Relaxed structures: KLaHf2O6

In KLaHf2O6, every La atom was replaced by Sc, Y or Bi. Each began in the structure of KLaHf2O6, and the atoms and the lattice relaxed within its symmetry.

KLaHf2O6 (Amm2), unstable to distortion according to a learned potential, relaxed in PBEsol (GPAW):
{"group": "Amm2", "cell": {"a": 8.261, "b": 5.771, "c": 5.802}, "sites": [["Hf", "4c", 0.2473, 0, 0.4992], ["K", "2a", 0, 0, 0], ["La", "2b", 0.5, 0, 0.0324], ["O", "2a", 0, 0, 0.4938], ["O", "2b", 0.5, 0, 0.4747], ["O", "8f", 0.2816, 0.2459, 0.2401]]}

KLaHf2O6 (Amm2), unstable to distortion according to a learned potential, relaxed in revPBE (VASP):
{"group": "Amm2", "cell": {"a": 8.341, "b": 5.847, "c": 5.895}, "sites": [["Hf", "4c", 0.2468, 0, 0.5], ["K", "2a", 0, 0, 0], ["La", "2b", 0.5, 0, 0.0429], ["O", "2a", 0, 0, 0.495], ["O", "2b", 0.5, 0, 0.4719], ["O", "8f", 0.2787, 0.2449, 0.2375]]}

KLaHf2O6 (Amm2), unstable to distortion according to a learned potential, relaxed in RPBE (SIESTA):
{"group": "Amm2", "cell": {"a": 8.372, "b": 5.871, "c": 5.897}, "sites": [["Hf", "4c", 0.2467, 0, 0.4993], ["K", "2a", 0, 0, 0.9989], ["La", "2b", 0.5, 0, 0.0293], ["O", "2a", 0, 0, 0.495], ["O", "2b", 0.5, 0, 0.4762], ["O", "8f", 0.2792, 0.2469, 0.2405]]}

KScHf2O6 (Amm2), unstable to distortion according to a learned potential, relaxed in PBEsol (GPAW):
{"group": "Amm2", "cell": {"a": 8.17, "b": 5.663, "c": 5.936}, "sites": [["Hf", "4c", 0.2492, 0, 0.5013], ["K", "2a", 0, 0, 0.0109], ["O", "2a", 0, 0, 0.4954], ["O", "2b", 0.5, 0, 0.4622], ["O", "8f", 0.2875, 0.2269, 0.2137], ["Sc", "2b", 0.5, 0, 0.134]]}

KScHf2O6 (Amm2), unstable to distortion according to a learned potential, relaxed in revPBE (VASP):
{"group": "Amm2", "cell": {"a": 8.238, "b": 5.74, "c": 6.037}, "sites": [["Hf", "4c", 0.2492, 0, 0.5025], ["K", "2a", 0, 0, 0.0076], ["O", "2a", 0, 0, 0.4962], ["O", "2b", 0.5, 0, 0.4605], ["O", "8f", 0.2859, 0.2295, 0.2136], ["Sc", "2b", 0.5, 0, 0.1361]]}

KScHf2O6 (Amm2), unstable to distortion according to a learned potential, relaxed in RPBE (SIESTA):
{"group": "Amm2", "cell": {"a": 8.26, "b": 5.762, "c": 6.059}, "sites": [["Hf", "4c", 0.2491, 0, 0.5036], ["K", "2a", 0, 0, 0.0086], ["O", "2a", 0, 0, 0.4964], ["O", "2b", 0.5, 0, 0.459], ["O", "8f", 0.2861, 0.2293, 0.2132], ["Sc", "2b", 0.5, 0, 0.1358]]}

KYHf2O6 (Amm2), unstable to distortion according to a learned potential, relaxed in PBEsol (GPAW):
{"group": "Amm2", "cell": {"a": 8.214, "b": 5.709, "c": 5.868}, "sites": [["Hf", "4c", 0.2483, 0, 0.5016], ["K", "2a", 0, 0, 0.0072], ["O", "2a", 0, 0, 0.4954], ["O", "2b", 0.5, 0, 0.4652], ["O", "8f", 0.284, 0.2344, 0.225], ["Y", "2b", 0.5, 0, 0.0886]]}

KYHf2O6 (Amm2), unstable to distortion according to a learned potential, relaxed in revPBE (VASP):
{"group": "Amm2", "cell": {"a": 8.29, "b": 5.787, "c": 5.958}, "sites": [["Hf", "4c", 0.2482, 0, 0.502], ["K", "2a", 0, 0, 0.0044], ["O", "2a", 0, 0, 0.4961], ["O", "2b", 0.5, 0, 0.4645], ["O", "8f", 0.282, 0.2363, 0.2249], ["Y", "2b", 0.5, 0, 0.0914]]}

KYHf2O6 (Amm2), unstable to distortion according to a learned potential, relaxed in RPBE (SIESTA):
{"group": "Amm2", "cell": {"a": 8.316, "b": 5.811, "c": 5.973}, "sites": [["Hf", "4c", 0.248, 0, 0.5025], ["K", "2a", 0, 0, 0.0048], ["O", "2a", 0, 0, 0.4964], ["O", "2b", 0.5, 0, 0.4637], ["O", "8f", 0.2821, 0.2365, 0.2252], ["Y", "2b", 0.5, 0, 0.0891]]}

KBiHf2O6 (Amm2), unstable to distortion according to a learned potential, relaxed in PBEsol (GPAW):
{"group": "Amm2", "cell": {"a": 8.26, "b": 5.772, "c": 5.92}, "sites": [["Bi", "2b", 0.5, 0, 0.0948], ["Hf", "4c", 0.245, 0, 0.503], ["K", "2a", 0, 0, 0.0082], ["O", "2a", 0, 0, 0.4955], ["O", "2b", 0.5, 0, 0.4605], ["O", "8f", 0.2747, 0.2341, 0.2237]]}

KBiHf2O6 (Amm2), unstable to distortion according to a learned potential, relaxed in revPBE (VASP):
{"group": "Amm2", "cell": {"a": 8.344, "b": 5.848, "c": 6.018}, "sites": [["Bi", "2b", 0.5, 0, 0.098], ["Hf", "4c", 0.2444, 0, 0.5033], ["K", "2a", 0, 0, 0.005], ["O", "2a", 0, 0, 0.4962], ["O", "2b", 0.5, 0, 0.4604], ["O", "8f", 0.2727, 0.2365, 0.2234]]}

KBiHf2O6 (Amm2), unstable to distortion according to a learned potential, relaxed in RPBE (SIESTA):
{"group": "Amm2", "cell": {"a": 8.379, "b": 5.875, "c": 6.033}, "sites": [["Bi", "2b", 0.5, 0, 0.0887], ["Hf", "4c", 0.2442, 0, 0.5037], ["K", "2a", 0, 0, 0.005], ["O", "2a", 0, 0, 0.4962], ["O", "2b", 0.5, 0, 0.4622], ["O", "8f", 0.2717, 0.2375, 0.2251]]}

KYHf2O6 (Amm2), held on the lattice of KLaHf2O6, relaxed in PBEsol (GPAW):
{"group": "Amm2", "cell": {"a": 8.261, "b": 5.771, "c": 5.803}, "sites": [["Hf", "4c", 0.2484, 0, 0.5019], ["K", "2a", 0, 0, 0.0072], ["O", "2a", 0, 0, 0.498], ["O", "2b", 0.5, 0, 0.4667], ["O", "8f", 0.2844, 0.2334, 0.2243], ["Y", "2b", 0.5, 0, 0.0868]]}

KYHf2O6 (Amm2), held on the lattice of KLaHf2O6, relaxed in revPBE (VASP):
{"group": "Amm2", "cell": {"a": 8.342, "b": 5.847, "c": 5.895}, "sites": [["Hf", "4c", 0.2481, 0, 0.502], ["K", "2a", 0, 0, 0.0046], ["O", "2a", 0, 0, 0.498], ["O", "2b", 0.5, 0, 0.4656], ["O", "8f", 0.2823, 0.2356, 0.2244], ["Y", "2b", 0.5, 0, 0.0898]]}

KYHf2O6 (Amm2), held on the lattice of KLaHf2O6, relaxed in RPBE (SIESTA):
{"group": "Amm2", "cell": {"a": 8.372, "b": 5.871, "c": 5.897}, "sites": [["Hf", "4c", 0.2479, 0, 0.5025], ["K", "2a", 0, 0, 0.0048], ["O", "2a", 0, 0, 0.4984], ["O", "2b", 0.5, 0, 0.4651], ["O", "8f", 0.2824, 0.2358, 0.225], ["Y", "2b", 0.5, 0, 0.0867]]}
